Li2MgHgF6 (R3)

This crystal was modelled from Na2MgHgF6 (R3) by replacing Na by Li.

Our DFT code relaxed the cell in r2SCAN, with our DFT code's soft PAW datasets, plane waves to 500 eV, Gaussian smearing of 0.02 eV. That geometry also served for G0W0@PBEsol (VASP). A copy was also relaxed with PBEsol (our DFT code).

Computing times, on virtual CPUs of a shared AMD EPYC server
Method | k-points | One run
r2SCAN (our DFT code) | 5×5×5 | 33 s on 1 CPU
PBEsol (our DFT code) | 5×5×5 | 18 s on 1 CPU
SCAN+rVV10 (VASP) | 5×5×5 | not given
r2SCAN+SOC (our DFT code) | 5×5×5 | 43 s on 1 CPU
DD-PBE0 (our DFT code) | 3×3×3 | 33 s on 1 CPU
HSE06 (our DFT code) | 3×3×3 | 34 s on 1 CPU
G0W0@PBEsol (VASP) | 3×3×3 | not given
QSGW (VASP) | 2×2×2 | not given
RPA@r2SCAN (VASP) | n/a | not given
G0W0+BSE (VASP) | 5×5×5 | not given
One run is the wall time to compute the 10-atom cell from scratch, at fixed geometry with those k-points, plus any analysis of its bands, orbitals and charges, which differs between methods. One run of DD-PBE0 (our DFT code) leaves out the run for its permittivity. Semilocal runs correct the energies, forces and stresses of HSE06 (our DFT code) for a coarse k-mesh, and a single run's time leaves them out. The time of a method with +BSE in its name includes its semilocal bands and screening, but not the run whose gap it borrows. The RPA's time for a cell covers about twenty starts of its program, on the primitive cell and several k-meshes, which count as one run.

The G0W0@PBEsol gap is rough, as its basis and k-mesh aren't fully converged. Spin-orbit coupling is left out of the properties listed below, though the crystal holds Hg.

The crystal is trigonal (R3). Its primitive cell in extended XYZ format, in Å:
10
Lattice="-1.5092 -4.6783 -2.6139 3.0183 -4.6783 0 -1.5092 -4.6783 2.6139" pbc="T T T"
F 1.494 -7.891 0.905
F 0.036 -7.891 -1.746
F -1.53 -7.891 0.842
F -0.255 -5.435 1.485
F 1.414 -5.435 -0.522
F -1.159 -5.435 -0.963
Li 0 -13.875 0
Li 0 -7.051 0
Mg 0 -4.091 0
Hg 0 -10.87 0

Property | Method and value
Band gap (eV) | r2SCAN gives 3.59, G0W0@PBEsol gives 5.97, PBEsol gives 2.94
Formation energy (eV/atom) | r2SCAN gives −2.862, PBEsol gives −2.633
Volume per atom (Å³) | r2SCAN gives 11.07, PBEsol gives 11.22
Mean static permittivity | r2SCAN gives 8.7, PBEsol gives 9.5

In r2SCAN the gap is indirect; the valence edge is mainly F p and Hg d. QSGW tends to overestimate gaps. The self-consistent QSGW in the program VASP gives a band gap of 8.28 eV. The hybrid DD-PBE0 in our DFT code disagrees on the band gap, giving 7.73 eV. Excitons were added by the Bethe-Salpeter equation (G0W0+BSE, in VASP), on r2SCAN bands moved rigidly to the gap of G0W0@PBEsol. In tests, such excitons' binding energies lay 10 to 90% above those of published calculations. The ions are held still. In a polar crystal their screening weakens the real binding, at times severalfold if it is well under 1 eV. The equation's k-mesh and limited bands can put its refractive index 5% off, or 10% near the absorption edge. Too narrow a borrowed gap puts the excitons too low by as much, and an index too high. In G0W0+BSE, the lowest direct exciton's binding energy is 1.80 eV, the lowest bright exciton's energy is 4.26 eV and the mean refractive index at 589 nm is 1.54. The binding energy counts from the smallest direct gap, and that exciton is bright.

At 0 K, r2SCAN finds no imaginary vibration at the zone centre. The RPA's numerical error is about 5 meV per atom in a crystal with a clear gap and 15 in one without, or at times three times that, so it doesn't resolve smaller differences. In RPA@r2SCAN (VASP), at the r2SCAN geometry, this crystal's formation energy from the elements is −2.807 eV/atom.